Relaxed structures: Sr3Rh8B6

In Sr3Rh8B6, one B atom in 12 (5-fold site) was replaced by C, N or Ga. All runs used one cell of 34 atoms, in which the atoms and the lattice relaxed.

Sr3Rh8B6 (Fmmm), relaxed in HSE06:
{"group": "Fmmm", "cell": {"a": 5.568, "b": 9.912, "c": 17.011}, "sites": [["B", "8h", 0, 0.1634, 0.5], ["B", "16m", 0, 0.1674, 0.3316], ["Rh", "8f", 0.25, 0.25, 0.25], ["Rh", "8i", 0, 0, 0.4137], ["Rh", "16j", 0.25, 0.25, 0.084], ["Sr", "4a", 0, 0, 0], ["Sr", "8i", 0, 0, 0.1837]]}

Sr3Rh8B6 (Fmmm), relaxed in HISS:
{"group": "Fmmm", "cell": {"a": 5.559, "b": 9.862, "c": 16.979}, "sites": [["B", "8h", 0, 0.1632, 0.5], ["B", "16m", 0, 0.1687, 0.332], ["Rh", "8f", 0.25, 0.25, 0.25], ["Rh", "8i", 0, 0, 0.4139], ["Rh", "16j", 0.25, 0.25, 0.0838], ["Sr", "4a", 0, 0, 0], ["Sr", "8i", 0, 0, 0.1835]]}

C substituting for B (5-fold site) in Sr3Rh8B6 (Fmmm), 1 in 12, relaxed in r2SCAN:
34
Lattice="5.5671 0 0 -2.7836 -4.9915 -0.0023 0 -0.0079 -17.0321" pbc="T T T"
B 0 -3.353 -17.006
Rh 0 -4.996 -15.585
Rh 1.396 -2.496 -15.611
Rh 4.171 -2.496 -15.611
B 0 -3.339 -14.162
B 2.784 -1.649 -14.151
Sr 2.784 -4.993 -13.913
Rh 1.392 -2.498 -12.778
Rh 4.175 -2.498 -12.778
Sr 0 -4.992 -11.634
B 2.784 -3.348 -11.398
B 0 -1.65 -11.397
Rh 2.784 -4.994 -9.985
Rh 1.392 -2.497 -9.945
Rh 4.175 -2.497 -9.945
Sr 0 -4.992 -8.507
B 2.784 -3.36 -8.514
B 0 -1.64 -8.511
Rh 1.393 -2.5 -7.065
Rh 4.174 -2.5 -7.065
Rh 0 -0.003 -7.021
B 2.784 -3.355 -5.625
B 0 -1.647 -5.638
Sr 2.784 -0.015 -5.372
Rh -1.376 -2.529 -4.231
Rh 1.376 -2.529 -4.231
Sr 0 -0.016 -3.125
C 0 -3.342 -2.89
B 2.784 -1.658 -2.879
Rh 0 -4.964 -1.552
Rh -1.378 -2.507 -1.457
Rh 1.378 -2.507 -1.457
Sr 2.784 -4.989 -0.003
B 2.784 -1.623 -0.032

C substituting for B (5-fold site) in Sr3Rh8B6 (Fmmm), 1 in 12, relaxed in PBEsol:
34
Lattice="5.5322 0 0 -2.7661 -4.9589 -0.0029 0 -0.0098 -16.9224" pbc="T T T"
B 0 -3.329 -16.901
Rh 0 -4.965 -15.489
Rh 1.388 -2.48 -15.508
Rh 4.144 -2.48 -15.508
B 0 -3.334 -14.065
B 2.766 -1.624 -14.054
Sr 2.766 -4.962 -13.83
Rh 1.383 -2.483 -12.697
Rh 4.149 -2.483 -12.697
Sr 0 -4.961 -11.554
B 2.766 -3.342 -11.331
B 0 -1.627 -11.33
Rh 2.766 -4.963 -9.917
Rh 1.383 -2.483 -9.885
Rh 4.149 -2.483 -9.885
Sr 0 -4.962 -8.453
B 2.766 -3.335 -8.459
B 0 -1.636 -8.456
Rh -1.385 -2.487 -7.015
Rh 1.385 -2.487 -7.015
Rh 0 -0.006 -6.982
B 2.766 -3.349 -5.583
B 0 -1.626 -5.594
Sr 2.766 -0.017 -5.341
Rh -1.366 -2.515 -4.203
Rh 1.366 -2.515 -4.203
Sr 0 -0.016 -3.101
C 0 -3.323 -2.869
B 2.766 -1.633 -2.869
Rh 0 -4.929 -1.539
Rh -1.37 -2.49 -1.454
Rh 1.37 -2.49 -1.454
Sr 2.766 -4.956 -0.004
B 2.766 -1.613 -0.03

C substituting for B (5-fold site) in Sr3Rh8B6 (Fmmm), 1 in 12, relaxed in HSE06:
34
Lattice="5.5569 0 0 -2.7784 -4.9642 -0.0025 0 -0.0085 -16.9573" pbc="T T T"
B 0 -3.34 -16.93
Rh 0 -4.969 -15.528
Rh 1.394 -2.481 -15.547
Rh 4.163 -2.481 -15.547
B 0 -3.297 -14.112
B 2.778 -1.664 -14.101
Sr 2.778 -4.965 -13.847
Rh 1.39 -2.484 -12.723
Rh 4.167 -2.484 -12.723
Sr 0 -4.965 -11.588
B 2.778 -3.309 -11.337
B 0 -1.663 -11.337
Rh 2.778 -4.968 -9.93
Rh 1.389 -2.485 -9.898
Rh 4.168 -2.485 -9.898
Sr 0 -4.967 -8.47
B 2.778 -3.346 -8.476
B 0 -1.628 -8.473
Rh -1.39 -2.489 -7.037
Rh 1.39 -2.489 -7.037
Rh 0 -0.006 -6.997
B 2.778 -3.316 -5.613
B 0 -1.657 -5.626
Sr 2.778 -0.02 -5.344
Rh -1.371 -2.517 -4.21
Rh 1.371 -2.517 -4.21
Sr 0 -0.018 -3.121
C 0 -3.29 -2.857
B 2.778 -1.668 -2.85
Rh 0 -4.931 -1.54
Rh -1.374 -2.495 -1.45
Rh 1.374 -2.495 -1.45
Sr 2.778 -4.961 -0.003
B 2.778 -1.609 -0.036

C substituting for B (5-fold site) in Sr3Rh8B6 (Fmmm), 1 in 12, relaxed in HISS:
34
Lattice="5.5485 0 0 -2.7743 -4.9402 -0.0024 0 -0.0081 -16.9216" pbc="T T T"
B 0 -3.324 -16.894
Rh 0 -4.944 -15.497
Rh 1.391 -2.469 -15.516
Rh 4.157 -2.469 -15.516
B 0 -3.266 -14.09
B 2.774 -1.671 -14.08
Sr 2.774 -4.941 -13.816
Rh 1.387 -2.472 -12.697
Rh 4.161 -2.472 -12.697
Sr 0 -4.941 -11.562
B 2.774 -3.276 -11.306
B 0 -1.671 -11.305
Rh 2.774 -4.944 -9.906
Rh 1.387 -2.473 -9.874
Rh 4.161 -2.473 -9.874
Sr 0 -4.943 -8.453
B 2.774 -3.331 -8.457
B 0 -1.619 -8.454
Rh -1.388 -2.477 -7.023
Rh 1.388 -2.477 -7.023
Rh 0 -0.006 -6.983
B 2.774 -3.283 -5.609
B 0 -1.663 -5.623
Sr 2.774 -0.022 -5.336
Rh -1.369 -2.506 -4.199
Rh 1.369 -2.506 -4.199
Sr 0 -0.019 -3.115
C 0 -3.257 -2.842
B 2.774 -1.674 -2.835
Rh 0 -4.906 -1.536
Rh -1.371 -2.483 -1.446
Rh 1.371 -2.483 -1.446
Sr 2.774 -4.936 -0.002
B 2.774 -1.601 -0.038

N substituting for B (5-fold site) in Sr3Rh8B6 (Fmmm), 1 in 12, relaxed in r2SCAN:
34
Lattice="5.5673 0 0 -2.7836 -4.9969 0.0168 0 0.0576 -17.0215" pbc="T T T"
B 0 -3.316 -16.964
Sr 0 0.021 -17.003
Rh 1.399 -2.457 -15.59
Rh 4.168 -2.457 -15.59
Rh 2.784 0.031 -15.56
B 0 -3.299 -14.149
B 2.784 -1.614 -14.136
Sr 0 0.042 -13.891
Rh -1.392 -2.454 -12.762
Rh 1.392 -2.454 -12.762
Sr 0 -4.945 -11.603
B 2.784 -3.294 -11.375
B 0 -1.605 -11.382
Rh 2.784 -4.94 -9.955
Rh 1.393 -2.439 -9.932
Rh 4.175 -2.439 -9.932
Sr 0 -4.922 -8.475
B 2.784 -3.301 -8.501
B 0 -1.581 -8.501
Rh 1.396 -2.426 -7.054
Rh 4.171 -2.426 -7.054
Rh 2.784 -4.928 -6.992
B 2.784 -3.297 -5.61
B 0 -1.576 -5.637
Sr 0 -4.966 -5.326
Rh -1.38 -2.5 -4.226
Rh 1.38 -2.5 -4.226
Sr 2.784 -4.977 -3.097
N 0 -3.434 -2.968
B 2.784 -1.69 -2.846
Rh 2.784 -0.024 -1.514
Rh -1.365 -2.551 -1.443
Rh 1.365 -2.551 -1.443
B 2.784 -1.667 -0.075

N substituting for B (5-fold site) in Sr3Rh8B6 (Fmmm), 1 in 12, relaxed in PBEsol:
34
Lattice="5.5322 0 0 -2.7661 -4.9641 0.0123 0 0.0421 -16.906" pbc="T T T"
B 0 -3.3 -16.855
Sr 0 0.015 -16.892
Rh 1.391 -2.45 -15.487
Rh 4.141 -2.45 -15.487
Rh 2.766 0.02 -15.468
B 0 -3.3 -14.05
B 2.766 -1.597 -14.036
Sr 0 0.032 -13.806
Rh 1.383 -2.449 -12.678
Rh 4.149 -2.449 -12.678
Sr 0 -4.925 -11.523
B 2.766 -3.301 -11.308
B 0 -1.59 -11.313
Rh 2.766 -4.921 -9.888
Rh 1.384 -2.436 -9.869
Rh 4.148 -2.436 -9.869
Sr 0 -4.906 -8.424
B 2.766 -3.289 -8.444
B 0 -1.588 -8.444
Rh 2.766 -4.913 -6.956
Rh 1.387 -2.427 -7.001
Rh 4.145 -2.427 -7.001
B 2.766 -3.302 -5.568
B 0 -1.569 -5.589
Sr 0 -4.946 -5.301
Rh -1.368 -2.494 -4.194
Rh 1.368 -2.494 -4.194
Sr 2.766 -4.954 -3.077
N 0 -3.407 -2.934
B 2.766 -1.663 -2.837
Rh 2.766 -0.006 -1.514
Rh -1.357 -2.525 -1.442
Rh 1.357 -2.525 -1.442
B 2.766 -1.647 -0.068

N substituting for B (5-fold site) in Sr3Rh8B6 (Fmmm), 1 in 12, relaxed in HSE06:
34
Lattice="5.5551 0 0 -2.7776 -4.9765 0.0138 0 0.0475 -16.9293" pbc="T T T"
B 0 -3.315 -16.866
Sr 0 0.016 -16.911
Rh 1.396 -2.451 -15.515
Rh 4.159 -2.451 -15.515
Rh 2.778 0.025 -15.489
B 0 -3.267 -14.087
B 2.778 -1.634 -14.073
Sr 0 0.036 -13.806
Rh 1.389 -2.45 -12.698
Rh 4.166 -2.45 -12.698
Sr 0 -4.933 -11.548
B 2.778 -3.268 -11.305
B 0 -1.625 -11.311
Rh 2.778 -4.93 -9.892
Rh 1.389 -2.44 -9.875
Rh 4.166 -2.44 -9.875
B 2.778 -3.303 -8.456
B 0 -1.576 -8.455
Sr 0 -4.917 -8.436
Rh 2.778 -4.921 -6.961
Rh 1.392 -2.432 -7.014
Rh 4.163 -2.432 -7.014
B 2.778 -3.275 -5.594
B 0 -1.595 -5.624
Sr 0 -4.959 -5.302
Rh -1.375 -2.5 -4.197
Rh 1.375 -2.5 -4.197
Sr 0 0.005 -3.111
N 0 -3.355 -2.9
B 2.778 -1.689 -2.819
Rh 2.778 -0.012 -1.519
Rh -1.362 -2.542 -1.445
Rh 1.362 -2.542 -1.445
B 2.778 -1.645 -0.073

N substituting for B (5-fold site) in Sr3Rh8B6 (Fmmm), 1 in 12, relaxed in HISS:
34
Lattice="5.5471 0 0 -2.7736 -4.9546 0.0135 0 0.0462 -16.8883" pbc="T T T"
Sr 0 0.015 -16.87
B 0 -3.304 -16.822
Rh 1.395 -2.441 -15.481
Rh 4.152 -2.441 -15.481
Rh 2.774 0.026 -15.454
B 0 -3.241 -14.059
B 2.774 -1.64 -14.045
Sr 0 0.037 -13.774
Rh 1.387 -2.439 -12.668
Rh 4.16 -2.439 -12.668
Sr 0 -4.912 -11.519
B 2.774 -3.241 -11.272
B 0 -1.629 -11.278
Rh 2.774 -4.91 -9.866
Rh 1.386 -2.431 -9.849
Rh 4.161 -2.431 -9.849
Sr 0 -4.899 -8.417
B 2.774 -3.29 -8.435
B 0 -1.568 -8.434
Rh 1.39 -2.424 -6.996
Rh 4.157 -2.424 -6.996
Rh 2.774 -4.902 -6.945
B 2.774 -3.248 -5.588
B 0 -1.601 -5.62
Sr 2.774 0.015 -5.306
Rh -1.374 -2.493 -4.185
Rh 1.374 -2.493 -4.185
Sr 0 -0.002 -3.104
N 0 -3.31 -2.878
B 2.774 -1.689 -2.806
Rh 2.774 -0.011 -1.521
Rh -1.361 -2.535 -1.443
Rh 1.361 -2.535 -1.443
B 2.774 -1.633 -0.072

Ga substituting for B (5-fold site) in Sr3Rh8B6 (Fmmm), 1 in 12, relaxed in r2SCAN:
34
Lattice="5.6177 0 0 -2.8089 -4.9888 0.0266 0 0.0909 -17.3769" pbc="T T T"
B 0 -3.297 -17.305
Sr 0 0.063 -17.307
B 2.809 -1.626 -17.238
Rh -1.396 -2.447 -15.821
Rh 1.396 -2.447 -15.821
Rh 2.809 0.051 -15.753
B 0 -3.291 -14.367
B 2.809 -1.602 -14.387
Sr 0 0.055 -14.155
Rh -1.404 -2.435 -12.995
Rh 1.404 -2.435 -12.995
Sr 0 -4.925 -11.872
B 2.809 -3.267 -11.61
B 0 -1.587 -11.619
Rh 2.809 -4.915 -10.208
Rh 1.405 -2.42 -10.171
Rh 4.213 -2.42 -10.171
Sr 0 -4.902 -8.763
B 2.809 -3.266 -8.72
B 0 -1.561 -8.731
Rh 1.403 -2.398 -7.296
Rh 4.215 -2.398 -7.296
Rh 2.809 -4.897 -7.246
B 2.809 -3.254 -5.82
B 0 -1.554 -5.809
Sr 0 -4.91 -5.696
Rh 1.462 -2.368 -4.467
Rh 4.155 -2.368 -4.467
Sr 0 0.005 -3.163
Ga 0 -3.54 -2.988
B 2.809 -1.668 -2.9
Rh 1.436 -2.494 -1.311
Rh 4.182 -2.494 -1.311
Rh 2.809 -0.115 -1.243

Ga substituting for B (5-fold site) in Sr3Rh8B6 (Fmmm), 1 in 12, relaxed in PBEsol:
34
Lattice="5.5804 0 0 -2.7902 -4.9534 0.0284 0 0.0972 -17.27" pbc="T T T"
B 0 -3.264 -17.191
Sr 0 0.067 -17.2
B 2.79 -1.622 -17.132
Rh -1.387 -2.425 -15.718
Rh 1.387 -2.425 -15.718
Rh 2.79 0.055 -15.665
B 0 -3.279 -14.269
B 2.79 -1.572 -14.29
Sr 0 0.057 -14.075
Rh -1.395 -2.414 -12.914
Rh 1.395 -2.414 -12.914
Sr 0 -4.885 -11.791
B 0 -1.557 -11.553
B 2.79 -3.254 -11.543
Rh 2.79 -4.874 -10.136
Rh 1.396 -2.397 -10.11
Rh 4.185 -2.397 -10.11
Sr 0 -4.86 -8.71
B 2.79 -3.234 -8.665
B 0 -1.547 -8.677
Rh 2.79 -4.856 -7.205
Rh 1.394 -2.374 -7.245
Rh 4.186 -2.374 -7.245
B 2.79 -3.237 -5.775
B 0 -1.52 -5.765
Sr 0 -4.869 -5.675
Rh 1.452 -2.34 -4.435
Rh 4.129 -2.34 -4.435
Sr 0 0.007 -3.135
Ga 0 -3.551 -2.989
B 2.79 -1.636 -2.879
Rh 1.422 -2.48 -1.311
Rh 4.159 -2.48 -1.311
Rh 2.79 -0.119 -1.226

Ga substituting for B (5-fold site) in Sr3Rh8B6 (Fmmm), 1 in 12, relaxed in HSE06:
34
Lattice="5.6091 0 0 -2.8045 -4.9647 0.0275 0 0.094 -17.2981" pbc="T T T"
B 0 -3.286 -17.221
B 2.805 -1.608 -17.16
Sr 0 0.063 -17.228
Rh -1.396 -2.433 -15.752
Rh 1.396 -2.433 -15.752
Rh 2.805 0.053 -15.687
B 0 -3.251 -14.315
B 2.805 -1.613 -14.333
Sr 0 0.055 -14.085
Rh -1.402 -2.422 -12.935
Rh 1.402 -2.422 -12.935
Sr 0 -4.899 -11.83
B 0 -1.597 -11.553
B 2.805 -3.229 -11.543
Rh 2.805 -4.888 -10.152
Rh 1.403 -2.404 -10.118
Rh 4.206 -2.404 -10.118
Sr 0 -4.874 -8.728
B 2.805 -3.255 -8.679
B 0 -1.541 -8.689
Rh 1.402 -2.382 -7.265
Rh 4.207 -2.382 -7.265
Rh 2.805 -4.868 -7.219
B 2.805 -3.212 -5.804
B 0 -1.568 -5.797
Sr 0 -4.879 -5.672
Rh 1.46 -2.35 -4.444
Rh 4.149 -2.35 -4.444
Sr 0 0.007 -3.157
Ga 0 -3.517 -2.967
B 2.805 -1.687 -2.866
Rh 1.435 -2.485 -1.299
Rh 4.174 -2.485 -1.299
Rh 2.805 -0.115 -1.233

Ga substituting for B (5-fold site) in Sr3Rh8B6 (Fmmm), 1 in 12, relaxed in HISS:
34
Lattice="5.6013 0 0 -2.8007 -4.9396 0.0277 0 0.0946 -17.2644" pbc="T T T"
B 0 -3.268 -17.187
Sr 0 0.061 -17.195
B 2.801 -1.595 -17.128
Rh -1.395 -2.42 -15.725
Rh 1.395 -2.42 -15.725
Rh 2.801 0.053 -15.662
B 0 -3.22 -14.294
B 2.801 -1.617 -14.311
Sr 0 0.056 -14.061
Rh -1.4 -2.408 -12.91
Rh 1.4 -2.408 -12.91
Sr 0 -4.873 -11.805
B 2.801 -3.199 -11.514
B 0 -1.601 -11.524
Rh 2.801 -4.863 -10.128
Rh 1.401 -2.393 -10.095
Rh 4.201 -2.393 -10.095
Sr 0 -4.85 -8.71
B 2.801 -3.239 -8.66
B 0 -1.532 -8.671
Rh 1.399 -2.369 -7.251
Rh 4.202 -2.369 -7.251
Rh 2.801 -4.842 -7.206
B 2.801 -3.179 -5.799
B 0 -1.575 -5.793
Sr 0 -4.851 -5.661
Rh 1.456 -2.338 -4.433
Rh 4.145 -2.338 -4.433
Sr 0 0.008 -3.148
Ga 0 -3.487 -2.956
B 2.801 -1.695 -2.853
Rh 1.434 -2.473 -1.296
Rh 4.167 -2.473 -1.296
Rh 2.801 -0.111 -1.236
